Relaxed structures: Mg2ZnO3

Films of Mg2ZnO3 with (010) faces were cut to different thicknesses. Each has the bulk's composition, and bare surfaces. Indices refer to the conventional cell of the ordered crystal (Ama2). On the cubic axes of the simpler crystal in which Mg and Zn aren't told apart, (010) is of the type {110}. The in-plane lattice was held at the bulk's, and all atoms relaxed.

Mg2ZnO3 (Ama2), relaxed in HSE06 (our DFT code):
{"group": "Ama2", "cell": {"a": 5.591, "b": 7.901, "c": 7.869}, "sites": [["Mg", "4a", 0, 0, 0.5011], ["Mg", "4b", 0.25, 0.1258, 0.1246], ["O", "4a", 0, 0, 0.0024], ["O", "4b", 0.25, 0.1227, 0.3746], ["O", "4b", 0.25, 0.3739, 0.1228], ["Zn", "4b", 0.25, 0.3743, 0.3745]]}

Mg2ZnO3 (Ama2), relaxed in r2SCAN+D3(BJ)-ATM (our DFT code):
{"group": "Ama2", "cell": {"a": 5.573, "b": 7.877, "c": 7.835}, "sites": [["Mg", "4a", 0, 0, 0.5014], ["Mg", "4b", 0.25, 0.1259, 0.1244], ["O", "4a", 0, 0, 0.002], ["O", "4b", 0.25, 0.123, 0.3747], ["O", "4b", 0.25, 0.3739, 0.123], ["Zn", "4b", 0.25, 0.3742, 0.3745]]}

Mg2ZnO3 (Ama2), relaxed in LDA (SIESTA):
{"group": "Ama2", "cell": {"a": 5.556, "b": 7.846, "c": 7.781}, "sites": [["Mg", "4a", 0, 0, 0.5022], ["Mg", "4b", 0.25, 0.1261, 0.1237], ["O", "4a", 0, 0, 0.0001], ["O", "4b", 0.25, 0.124, 0.3755], ["O", "4b", 0.25, 0.3742, 0.1239], ["Zn", "4b", 0.25, 0.3741, 0.3747]]}

The (010) surface of Mg2ZnO3 (Ama2), 4.0 Å film, relaxed in HSE06 (our DFT code):
12
Lattice="7.8667 0 0 0 5.5919 0 0 0 14.9935" pbc="T T F"
O 6.847 4.194 6.55
O 1.008 1.398 6.6
Mg 2.797 1.398 6.733
Zn 5.115 4.194 6.857
Mg 0.002 0 7.497
O 3.897 0 7.497
Mg 0.002 2.796 7.497
O 3.897 2.796 7.497
Zn 5.115 1.398 8.136
Mg 2.797 4.194 8.261
O 6.847 1.398 8.444
O 1.008 4.194 8.393

The (010) surface of Mg2ZnO3 (Ama2), 4.0 Å film, relaxed in PBEsol (our DFT code):
12
Lattice="7.855 0 0 0 5.6025 0 0 0 14.9935" pbc="T T F"
O 6.84 4.202 6.529
O 0.993 1.401 6.587
Mg 2.792 1.401 6.718
Zn 5.121 4.202 6.888
O 3.895 0 7.497
Mg 7.852 0 7.497
O 3.895 2.801 7.497
Mg 7.852 2.801 7.497
Zn 5.121 1.401 8.105
Mg 2.792 4.202 8.275
O 0.993 4.202 8.407
O 6.84 1.401 8.465

The (010) surface of Mg2ZnO3 (Ama2), 4.0 Å film, relaxed in r2SCAN (our DFT code):
12
Lattice="7.8518 0 0 0 5.5867 0 0 0 14.9935" pbc="T T F"
O 6.835 4.19 6.541
O 1 1.397 6.594
Mg 2.794 1.397 6.714
Zn 5.112 4.19 6.878
Mg 0.001 0 7.497
O 3.887 0 7.497
Mg 0.001 2.793 7.497
O 3.887 2.793 7.497
Zn 5.112 1.397 8.116
Mg 2.794 4.19 8.28
O 1 4.19 8.399
O 6.835 1.397 8.453

The (010) surface of Mg2ZnO3 (Ama2), 4.0 Å film, relaxed in r2SCAN+D3(BJ)-ATM (our DFT code):
12
Lattice="7.8379 0 0 0 5.5726 0 0 0 14.9935" pbc="T T F"
O 6.825 4.179 6.535
O 0.996 1.393 6.589
Mg 2.789 1.393 6.709
Zn 5.103 4.179 6.875
Mg 0.001 0 7.497
O 3.879 0 7.497
Mg 0.001 2.786 7.497
O 3.879 2.786 7.497
Zn 5.103 1.393 8.118
Mg 2.789 4.179 8.285
O 0.996 4.179 8.405
O 6.825 1.393 8.458

The (010) surface of Mg2ZnO3 (Ama2), 4.0 Å film, relaxed in LDA (SIESTA):
12
Lattice="7.7814 0 0 0 5.5574 0 0 0 14.9935" pbc="T T F"
O 6.788 4.168 6.513
O 0.968 1.389 6.569
Mg 2.762 1.389 6.709
Zn 5.079 4.168 6.897
O 3.864 0 7.497
Mg 7.773 0 7.497
O 3.864 2.779 7.497
Mg 7.773 2.779 7.497
Zn 5.079 1.389 8.097
Mg 2.762 4.168 8.284
O 0.968 4.168 8.425
O 6.788 1.389 8.48

The (010) surface of Mg2ZnO3 (Ama2), 7.9 Å film, relaxed in HSE06 (our DFT code):
24
Lattice="7.8667 0 0 0 5.5919 0 0 0 18.948" pbc="T T F"
O 6.834 4.194 6.529
O 1.06 1.398 6.583
Mg 2.869 1.398 6.763
Zn 5.089 4.194 6.9
Mg 7.862 0.011 7.386
Mg 7.862 2.785 7.386
O 3.907 2.806 7.551
O 3.907 5.582 7.551
O 0.972 4.194 8.428
O 6.872 1.398 8.452
Mg 2.908 4.194 8.543
Zn 4.925 1.398 8.558
Mg 6.841 1.398 10.405
Zn 0.992 4.194 10.39
O 4.905 1.398 10.52
O 2.939 4.194 10.496
O 7.84 0.01 11.396
O 7.84 2.786 11.396
Mg 3.928 2.807 11.562
Mg 3.928 5.581 11.562
Zn 1.156 1.398 12.048
Mg 6.803 4.194 12.185
O 2.901 1.398 12.419
O 4.993 4.194 12.365

The (010) surface of Mg2ZnO3 (Ama2), 7.9 Å film, relaxed in PBEsol (our DFT code):
24
Lattice="7.855 0 0 0 5.6025 0 0 0 18.948" pbc="T T F"
O 6.827 4.202 6.5
O 1.055 1.401 6.57
Mg 2.874 1.401 6.752
Zn 5.104 4.202 6.935
Mg 7.843 0.013 7.382
Mg 7.843 2.789 7.382
O 3.909 2.814 7.557
O 3.909 5.59 7.557
O 6.851 1.401 8.441
O 0.959 4.202 8.429
Zn 4.909 1.401 8.562
Mg 2.902 4.202 8.55
Mg 6.83 1.401 10.398
Zn 0.982 4.202 10.386
O 4.886 1.401 10.519
O 2.924 4.202 10.507
O 7.836 0.013 11.391
O 7.836 2.789 11.391
Mg 3.916 2.814 11.566
Mg 3.916 5.59 11.566
Zn 1.176 1.401 12.013
Mg 6.801 4.202 12.196
O 2.899 1.401 12.448
O 4.982 4.202 12.378

The (010) surface of Mg2ZnO3 (Ama2), 7.9 Å film, relaxed in r2SCAN (our DFT code):
24
Lattice="7.8518 0 0 0 5.5867 0 0 0 18.948" pbc="T T F"
O 6.823 4.19 6.516
O 1.059 1.397 6.579
Mg 2.873 1.397 6.75
Zn 5.093 4.19 6.929
Mg 7.845 0.012 7.386
Mg 7.845 2.781 7.386
O 3.9 2.804 7.559
O 3.9 5.576 7.559
O 6.853 1.397 8.446
O 0.963 4.19 8.428
Mg 2.9 4.19 8.549
Zn 4.908 1.397 8.562
Mg 6.826 1.397 10.399
Zn 0.982 4.19 10.386
O 4.889 1.397 10.52
O 2.928 4.19 10.502
O 7.826 0.011 11.389
O 7.826 2.782 11.389
Mg 3.919 2.806 11.562
Mg 3.919 5.574 11.562
Zn 1.167 1.397 12.019
Mg 6.799 4.19 12.198
O 2.897 1.397 12.432
O 4.985 4.19 12.369

The (010) surface of Mg2ZnO3 (Ama2), 7.9 Å film, relaxed in r2SCAN+D3(BJ)-ATM (our DFT code):
24
Lattice="7.8379 0 0 0 5.5726 0 0 0 18.948" pbc="T T F"
O 6.812 4.179 6.514
O 1.056 1.393 6.578
Mg 2.868 1.393 6.752
Zn 5.086 4.179 6.935
Mg 7.831 0.012 7.388
Mg 7.831 2.774 7.388
O 3.893 2.797 7.563
O 3.893 5.562 7.563
O 6.842 1.393 8.447
O 0.961 4.179 8.429
Zn 4.898 1.393 8.565
Mg 2.895 4.179 8.552
Mg 6.814 1.393 10.396
Zn 0.979 4.179 10.383
O 4.88 1.393 10.519
O 2.923 4.179 10.501
O 7.812 0.011 11.385
O 7.812 2.775 11.385
Mg 3.912 2.799 11.56
Mg 3.912 5.56 11.56
Zn 1.167 1.393 12.013
Mg 6.787 4.179 12.196
O 2.893 1.393 12.434
O 4.975 4.179 12.37

The (010) surface of Mg2ZnO3 (Ama2), 7.9 Å film, relaxed in LDA (SIESTA):
24
Lattice="7.7814 0 0 0 5.5574 0 0 0 18.948" pbc="T T F"
O 6.777 4.168 6.499
O 1.034 1.389 6.573
Mg 2.845 1.389 6.755
Zn 5.068 4.168 6.966
Mg 7.768 0.01 7.397
Mg 7.768 2.768 7.397
O 3.877 2.791 7.571
O 3.877 5.545 7.571
O 6.782 1.389 8.444
O 0.944 4.168 8.445
Zn 4.855 1.389 8.564
Mg 2.875 4.168 8.56
Mg 6.766 1.389 10.388
Zn 0.964 4.168 10.384
O 4.835 1.389 10.503
O 2.891 4.168 10.504
O 7.767 0.012 11.377
O 7.767 2.766 11.377
Mg 3.878 2.789 11.55
Mg 3.878 5.547 11.55
Zn 1.177 1.389 11.982
Mg 6.735 4.168 12.193
O 2.886 1.389 12.449
O 4.924 4.168 12.375

The (010) surface of Mg2ZnO3 (Ama2), 11.9 Å film, relaxed in HSE06 (our DFT code):
36
Lattice="7.8667 0 0 0 5.5919 0 0 0 22.9024" pbc="T T F"
O 6.84 4.194 6.531
O 1.065 1.398 6.587
Mg 2.875 1.398 6.763
Zn 5.095 4.194 6.903
Mg 0.001 0.01 7.397
Mg 0.001 2.786 7.397
O 3.911 2.806 7.551
O 3.911 5.582 7.551
O 0.957 4.194 8.449
Zn 4.963 1.398 8.53
O 6.895 1.398 8.464
Mg 2.882 4.194 8.518
Mg 6.907 1.398 10.434
Zn 0.943 4.194 10.43
O 4.925 1.398 10.496
O 2.945 4.194 10.463
Mg 3.912 0 11.451
O 7.838 0 11.451
Mg 3.912 2.796 11.451
O 7.838 2.796 11.451
O 2.945 1.398 12.44
O 4.925 4.194 12.406
Zn 0.943 1.398 12.473
Mg 6.907 4.194 12.468
Mg 2.882 1.398 14.384
Zn 4.963 4.194 14.372
O 6.895 4.194 14.438
O 0.957 1.398 14.454
O 3.911 0.01 15.352
O 3.911 2.786 15.352
Mg 0.001 2.806 15.506
Mg 0.001 5.582 15.506
Zn 5.095 1.398 16
Mg 2.875 4.194 16.139
O 1.065 4.194 16.315
O 6.84 1.398 16.371

The (010) surface of Mg2ZnO3 (Ama2), 11.9 Å film, relaxed in PBEsol (our DFT code):
36
Lattice="7.855 0 0 0 5.6025 0 0 0 22.9024" pbc="T T F"
O 6.834 4.202 6.5
O 1.063 1.401 6.573
Mg 2.881 1.401 6.749
Zn 5.111 4.202 6.937
Mg 7.85 0.012 7.391
Mg 7.85 2.79 7.391
O 3.915 2.813 7.555
O 3.915 5.59 7.555
Zn 4.95 1.401 8.533
O 6.878 1.401 8.455
O 0.94 4.202 8.452
Mg 2.874 4.202 8.519
Mg 6.902 1.401 10.427
Zn 0.938 4.202 10.43
O 4.915 1.401 10.494
O 2.929 4.202 10.466
Mg 3.897 0 11.451
O 7.834 0 11.451
Mg 3.897 2.801 11.451
O 7.834 2.801 11.451
O 2.929 1.401 12.437
O 4.915 4.202 12.408
Zn 0.938 1.401 12.473
Mg 6.902 4.202 12.475
O 0.94 1.401 14.45
Mg 2.874 1.401 14.383
Zn 4.95 4.202 14.369
O 6.878 4.202 14.448
O 3.915 0.012 15.348
O 3.915 2.789 15.348
Mg 7.85 2.813 15.511
Mg 7.85 5.591 15.511
Zn 5.111 1.401 15.966
Mg 2.881 4.202 16.153
O 1.063 4.202 16.329
O 6.834 1.401 16.402

The (010) surface of Mg2ZnO3 (Ama2), 11.9 Å film, relaxed in r2SCAN (our DFT code):
36
Lattice="7.8518 0 0 0 5.5867 0 0 0 22.9024" pbc="T T F"
O 6.829 4.19 6.519
O 1.066 1.397 6.585
Mg 2.88 1.397 6.751
Zn 5.1 4.19 6.934
Mg 0 0.011 7.397
Mg 0 2.782 7.397
O 3.906 2.804 7.56
O 3.906 5.576 7.56
Zn 4.95 1.397 8.536
O 6.879 1.397 8.462
O 0.946 4.19 8.453
Mg 2.873 4.19 8.523
Mg 6.896 1.397 10.431
Zn 0.937 4.19 10.43
O 4.916 1.397 10.497
O 2.932 4.19 10.465
Mg 3.9 0 11.451
O 7.825 0 11.451
Mg 3.9 2.793 11.451
O 7.825 2.793 11.451
O 2.932 1.397 12.437
O 4.916 4.19 12.405
Zn 0.937 1.397 12.472
Mg 6.896 4.19 12.472
O 0.946 1.397 14.45
Mg 2.873 1.397 14.38
Zn 4.95 4.19 14.367
O 6.879 4.19 14.441
O 3.906 0.011 15.343
O 3.906 2.783 15.343
Mg 0 2.805 15.505
Mg 0 5.575 15.505
Zn 5.1 1.397 15.968
Mg 2.88 4.19 16.151
O 1.066 4.19 16.318
O 6.829 1.397 16.383

The (010) surface of Mg2ZnO3 (Ama2), 11.9 Å film, relaxed in r2SCAN+D3(BJ)-ATM (our DFT code):
36
Lattice="7.8379 0 0 0 5.5726 0 0 0 22.9024" pbc="T T F"
O 6.819 4.179 6.522
O 1.064 1.393 6.588
Mg 2.875 1.393 6.758
Zn 5.093 4.179 6.946
Mg 0 0.011 7.404
Mg 0 2.775 7.404
O 3.898 2.797 7.569
O 3.898 5.562 7.569
Zn 4.94 1.393 8.544
O 6.868 1.393 8.468
O 0.943 4.179 8.459
Mg 2.867 4.179 8.53
Mg 6.884 1.393 10.433
Zn 0.935 4.179 10.433
O 4.909 1.393 10.501
O 2.926 4.179 10.468
Mg 3.894 0 11.451
O 7.81 0 11.451
Mg 3.894 2.786 11.451
O 7.81 2.786 11.451
O 2.926 1.393 12.434
O 4.909 4.179 12.401
Zn 0.935 1.393 12.47
Mg 6.884 4.179 12.469
O 0.943 1.393 14.444
Mg 2.867 1.393 14.373
Zn 4.94 4.179 14.359
O 6.868 4.179 14.435
O 3.898 0.011 15.333
O 3.898 2.776 15.333
Mg 0 2.798 15.498
Mg 0 5.561 15.498
Zn 5.093 1.393 15.957
Mg 2.875 4.179 16.145
O 1.064 4.179 16.314
O 6.819 1.393 16.38

The (010) surface of Mg2ZnO3 (Ama2), 11.9 Å film, relaxed in LDA (SIESTA):
36
Lattice="7.7814 0 0 0 5.5574 0 0 0 22.9024" pbc="T T F"
O 6.785 4.168 6.517
O 1.043 1.389 6.595
Mg 2.854 1.389 6.77
Zn 5.078 4.168 6.99
Mg 7.775 0.01 7.424
Mg 7.775 2.769 7.424
O 3.884 2.79 7.588
O 3.884 5.546 7.588
O 6.807 1.389 8.474
O 0.924 4.168 8.485
Mg 2.845 4.168 8.542
Zn 4.894 1.389 8.558
Mg 6.84 1.389 10.432
Zn 0.928 4.168 10.442
O 4.868 1.389 10.499
O 2.897 4.168 10.475
Mg 3.86 0 11.451
O 7.765 0 11.451
Mg 3.86 2.779 11.451
O 7.765 2.779 11.451
O 2.897 1.389 12.427
O 4.868 4.168 12.403
Zn 0.928 1.389 12.46
Mg 6.84 4.168 12.47
Zn 4.894 4.168 14.344
O 0.924 1.389 14.417
Mg 2.845 1.389 14.361
O 6.807 4.168 14.428
O 3.884 0.011 15.315
O 3.884 2.767 15.315
Mg 7.775 2.789 15.479
Mg 7.775 5.547 15.479
Zn 5.078 1.389 15.913
Mg 2.854 4.168 16.132
O 1.043 4.168 16.308
O 6.785 1.389 16.385
